Crystal record: Pd2Ni6GeSi3 (Pm)

Pd2Ni6GeSi3 was modelled from Pt2Ni6GeSi3 (Pm; itself made from Ni2Si by substitution) by replacing Pt by Pd.

The geometry is from PBEsol (420 eV cutoff) under symmetry constraints. Values from the machine-learned potential SevenNet-l3i5 follow a separate relaxation.

Computing times, on virtual CPUs of a shared Intel Xeon (Granite Rapids) server
Method | k-points | One run
PBEsol | 6×8×4 | 2.4 min on 2 CPUs
SevenNet-l3i5 | n/a | under 1 s on 1 CPU
One run is the wall time to compute the 12-atom cell from scratch, at fixed geometry with those k-points, plus any analysis of its bands, orbitals and charges, which differs between methods.

The properties listed below are for a state with no moment on Ni. The density of states is a broadened average over interpolated bands, and can be 20% or more from the value at the Fermi level itself. A review of the runs doubts the density of states, as the average over energy may be far from the value at the Fermi level itself, and can even change the other way.

The crystal is monoclinic, Pm (No. 6), with a = 5.278 Å, b = 3.732 Å, c = 7.163 Å, β = 90.6°. Its sites are Si 1b (0.697, 1/2, 0.623), 1a (0.770, 0, 0.115), 1b (0.245, 1/2, 0.885); Ni 1a (0.458, 0, 0.707), 1b (0.535, 1/2, 0.288), 1b (0.040, 1/2, 0.179), 1a (0.347, 0, 0.060), 1b (0.660, 1/2, 0.942), 1b (0.169, 1/2, 0.566); Ge 1a (0.286, 0, 0.383); Pd 1a (0.965, 0, 0.812), 1a (0.826, 0, 0.440).

Formation energy (eV/atom): PBEsol gives −0.540, SevenNet-l3i5 gives −0.508
Volume per atom (Å³): PBEsol gives 11.76, SevenNet-l3i5 gives 12.25
Bulk modulus (GPa): SevenNet-l3i5 gives 151
Density of states within 0.4 eV of E_F (states/eV per atom): PBEsol gives 0.37

It has no band gap in PBEsol.

At 0 K, SevenNet-l3i5 finds it unstable, with imaginary vibration in a supercell of 48 atoms (down to 37i cm⁻¹).